Triclinic BeCu2SiTeSe3 from first principles

This crystal was derived from BeAg2SiTe4 (I-4) by replacing 75% of the Te by Se in an ordered pattern, then replacing Ag by Cu.

GPAW relaxed the cell in PBEsol, with GPAW's PBE PAW data sets, plane waves to 550 eV, Gaussian smearing of 0.02 eV. That geometry also served for the hybrid HSE06 (VASP). A copy was also relaxed with the machine-learned potential PET-MAD-S 1.6.

Computing times, on virtual CPUs of a shared Intel Xeon server
Method | k-points | One run
PBEsol (GPAW) | 5×5×7 | 3.4 min on 4 CPUs
r2SCAN (VASP) | 5×5×7 | not given
HSE06 (VASP) | 3×3×4 | not given
PET-MAD-S 1.6 | n/a | under 1 s on 1 CPU
One run is the wall time to compute the 8-atom cell from scratch, at fixed geometry with those k-points, plus any analysis of its bands, orbitals and charges, which differs between methods. Semilocal runs correct the energies, forces and stresses of HSE06 (VASP) for a coarse k-mesh, and a single run's time leaves them out.

Spin-orbit coupling is left out of the properties listed below, though the crystal holds Te. The HSE06 k-mesh is coarse, which can put its gap about 0.05 eV off.

The crystal is triclinic (P1). Its primitive cell in fractional coordinates:
a, b, c = 6.696, 6.613, 6.623 Å; α, β, γ = 130.68°, 130.66°, 72.28°
Be 0.5193 0.5188 0.0277
Si 0.7361 0.2567 0.4996
Cu 0.9938 0.9917 0.9732
Cu 0.2531 0.7313 0.4979
Se 0.3891 0.8679 0.0158
Se 0.8516 0.3771 0.9879
Se 0.6191 0.6159 0.4806
Te 0.138 0.1408 0.5172

Be has 3 Se at 2.24 to 2.25 and 1 Te at 2.41 Å; Cu has 3 Se at 2.38 to 2.41 and 1 Te at 2.51 to 2.52 Å; Si has 3 Se at 2.32 to 2.34 and 1 Te at 2.51 Å.

At 0 K, PET-MAD-S 1.6 finds no imaginary vibration in a supercell of 64 atoms.

Property | PBEsol | HSE06 | PET-MAD-S 1.6
Band gap (eV) | 0.85 | 1.89 | n/a
Formation energy (eV/atom) | −0.333 | n/a | −0.426
Volume per atom (Å³) | 20.62 | n/a | 20.97
Bulk modulus (GPa) | n/a | n/a | 65

In PBEsol the gap is nearly direct; the valence edge is mainly Cu d and Se p.